Au6Zn2Cu (P-1)

This crystal was modelled from Au2Cu (C2/m) by replacing 66.7% of the Cu by Zn in an ordered pattern.

PBEsol: plane-wave DFT, gave the structure
r2SCAN: meta-GGA DFT, relaxed for itself

Computing times, on virtual CPUs of a shared AMD EPYC server
Method | k-points | One run
PBEsol | 9×6×5 | 1.8 min on 1 CPU
r2SCAN | 9×6×5 | 1.8 min on 1 CPU
One run is the wall time to compute the 9-atom cell from scratch, at fixed geometry with those k-points, plus any analysis of its bands, orbitals and charges, which differs between methods.

The relaxed crystal lies within 0.1 Å of the higher symmetry C2/m. In a test of crystals so near a higher symmetry, about one in twenty had stopped over 1 meV per atom short of its minimum. PBEsol: This metal's shear constants change too much with the k-mesh or smearing to give. The density of states is a broadened average over interpolated bands, and can be 20% or more from the value at the Fermi level itself.

The crystal is triclinic (P-1). Its primitive cell in fractional coordinates:
a, b, c = 4.049, 6.055, 6.448 Å; α, β, γ = 83.86°, 109.25°, 109.35°
Zn 0.6737 0.9999 0.846
Zn 0.993 0.0001 0.4874
Cu 0.3333 0 0.1667
Au 0.3202 0.3085 0.8321
Au 0.6545 0.3089 0.5017
Au 0.9916 0.3166 0.1669
Au 0.675 0.6834 0.1664
Au 0.0122 0.6911 0.8316
Au 0.3464 0.6915 0.5012

Property | PBEsol | r2SCAN
Formation energy (eV/atom) | −0.136 | −0.138
Volume per atom (Å³) | 15.65 | 16.06
Bulk modulus (GPa) | 158 | 142
Density of states within 0.4 eV of E_F (states/eV per atom) | 0.30 | 0.27

It has no band gap in PBEsol.

At 0 K, PBEsol finds no imaginary vibration at the zone centre. The machine-learned potential PET-MAD-S 1.6 relaxes the crystal into a higher symmetry, or very nearly so.